Relaxed structures: WTiMo2Te8

Sheets with different numbers of (001) layers were taken from layered WTiMo2Te8, stacked as in the bulk. Indices refer to the conventional cell of the ordered crystal (Pm). Each sheet stands free in vacuum, and its atoms and in-plane lattice relaxed.

A sheet of WTiMo2Te8 (Pm), 1 layer, relaxed in PBE+D3(BJ) (VASP):
12
Lattice="3.4242 0 0 0 6.4039 0 0 0 23.6318" pbc="T T F"
Te 1.712 0.426 6.474
Te 0 3.593 7.078
Mo 0 1.097 8.45
W 1.712 5.19 8.649
Te 1.712 2.7 9.971
Te 0 5.873 10.63
Te 0 3.228 13.051
Te 1.712 0.058 13.675
Ti 1.712 2.527 15.053
Mo 0 4.918 15.161
Te 0 0.966 16.619
Te 1.712 4.273 17.17

A sheet of WTiMo2Te8 (Pm), 2 layers, relaxed in PBE+D3(BJ) (VASP):
24
Lattice="3.4418 0 0 0 6.4092 0 0 0 36.7078" pbc="T T F"
Te 1.721 0.459 6.454
Te 0 3.631 7.061
Mo 0 1.126 8.427
W 1.721 5.228 8.627
Te 1.721 2.729 9.939
Te 0 5.903 10.603
Te 0 3.195 13.014
Te 1.721 0.023 13.654
Ti 1.721 2.497 15.013
Mo 0 4.869 15.137
Te 0 0.903 16.503
Te 1.721 4.208 17.124
Te 1.721 1.384 19.588
Te 0 4.584 20.255
Mo 0 2.071 21.558
W 1.721 6.179 21.773
Te 1.721 3.669 23.074
Te 0 0.451 23.746
Te 0 4.161 26.151
Te 1.721 0.988 26.784
Ti 1.721 3.461 28.15
Mo 0 5.85 28.263
Te 0 1.897 29.706
Te 1.721 5.206 30.266
